Relaxed structures: SrVO3

In SrVO3, the spins of the V atoms were started parallel, alternating in sign from one plane of V to the next, or absent. The atoms, the lattice and the sizes of the moments relaxed in each state.

SrVO3 (Pm-3m), spins ferromagnetic, unstable to distortion according to a learned potential, relaxed in PBE (VASP):
{"group": "Pm-3m", "cell": {"a": 3.865}, "sites": [["O", "3c", 0, 0.5, 0.5], ["Sr", "1a", 0, 0, 0], ["V", "1b", 0.5, 0.5, 0.5]]}

SrVO3 (Pm-3m), spins ferromagnetic, unstable to distortion according to a learned potential, relaxed in LAK (VASP) (doubtful):
{"group": "Pm-3m", "cell": {"a": 3.882}, "sites": [["O", "3c", 0, 0.5, 0.5], ["Sr", "1a", 0, 0, 0], ["V", "1b", 0.5, 0.5, 0.5]]}

SrVO3 (started in Pm-3m), spins alternating (001) planes, relaxed in PBE (VASP):
{"group": "P4/mmm", "cell": {"a": 3.859, "c": 3.876}, "sites": [["O", "1c", 0.5, 0.5, 0], ["O", "2e", 0, 0.5, 0.5], ["Sr", "1a", 0, 0, 0], ["V", "1d", 0.5, 0.5, 0.5]]}

SrVO3 (started in Pm-3m), spins alternating (110) planes, relaxed in PBE (VASP):
{"group": "P4/mmm", "cell": {"a": 3.867, "c": 3.856}, "sites": [["O", "1c", 0.5, 0.5, 0], ["O", "2e", 0, 0.5, 0.5], ["Sr", "1a", 0, 0, 0], ["V", "1d", 0.5, 0.5, 0.5]]}

SrVO3 (Pm-3m), spins alternating (111) planes, relaxed in PBE (VASP):
{"group": "Pm-3m", "cell": {"a": 3.864}, "sites": [["O", "3c", 0, 0.5, 0.5], ["Sr", "1a", 0, 0, 0], ["V", "1b", 0.5, 0.5, 0.5]]}

SrVO3 (Pm-3m), no spin, relaxed in PBE (VASP):
{"group": "Pm-3m", "cell": {"a": 3.864}, "sites": [["O", "3c", 0, 0.5, 0.5], ["Sr", "1a", 0, 0, 0], ["V", "1b", 0.5, 0.5, 0.5]]}

SrVO3 (Pm-3m), no spin, relaxed in LAK (VASP):
{"group": "Pm-3m", "cell": {"a": 3.871}, "sites": [["O", "3c", 0, 0.5, 0.5], ["Sr", "1a", 0, 0, 0], ["V", "1b", 0.5, 0.5, 0.5]]}
